Tetragonal BaPdP from first principles

The starting structure is a calculated one from the Alexandria database (agm002305632).

Method
The geometry is from r2SCAN (our DFT code, 500 eV cutoff) under symmetry constraints. Single-point runs followed with the hybrid HSE06 (our DFT code). Values from PBEsol (our DFT code) and the machine-learned potential MACE-MPA-0 follow a separate relaxation.

Computing times, on virtual CPUs of a shared AMD EPYC server
Method | k-points | One run
r2SCAN (our DFT code) | 8×8×8 | 80 s on 1 CPU
r2SCAN (VASP) | 8×8×8 | not given
PBEsol (our DFT code) | 8×8×8 | 48 s on 1 CPU
OFR2 (VASP) | 8×8×8 | not given
r2SCAN+SOC (our DFT code) | 8×8×8 | 80 s on 2 CPUs
TM (VASP) | 8×8×8 | not given
HSE06 (our DFT code) | 8×8×8 | 2.2 min on 8 CPUs
MACE-MPA-0 | n/a | under 1 s on 1 CPU
One run is the wall time to compute the 6-atom cell from scratch, at fixed geometry with those k-points, plus any analysis of its bands, orbitals and charges, which differs between methods.

The formation energy's elemental references include orthorhombic P. HSE06 tends to make a metal's bands too wide and its moments too large, so a GGA is often nearer to measurement. The density of states is a broadened average over interpolated bands, and can be 20% or more from the value at the Fermi level itself.

Structure
The crystal is tetragonal (I41md). Its primitive cell in extended XYZ format, in Å:
6
Lattice="-4.4364 0 0 0 4.4364 0 2.2182 -2.2182 -7.3403" pbc="T T T"
P 0 0 -6.137
P 0 2.218 -2.467
Pd -2.218 2.218 -1.253
Pd 0 2.218 -4.924
Ba -2.218 2.218 -7.339
Ba -2.218 0 -3.669

Properties
Property | r2SCAN | HSE06 | PBEsol | MACE-MPA-0
Formation energy (eV/atom) | −1.037 | n/a | −0.954 | −0.916
Volume per atom (Å³) | 24.08 | n/a | 23.09 | 24.53
Bulk modulus (GPa) | n/a | n/a | 77 | 63
Density of states at E_F (states/eV per atom) | 0.57 | 0.47 | 0.59 | n/a
Shear modulus (GPa) | n/a | n/a | 32 | 27
Debye temperature from elasticity (K) | n/a | n/a | 257 | 239
Highest phonon at Γ (cm⁻¹) | n/a | n/a | 287 | 223

It has no band gap in r2SCAN, and the states at the Fermi level are mainly P p and Pd d. It has none in HSE06 either.

Stability
At 0 K, PBEsol finds no imaginary vibration at the zone centre.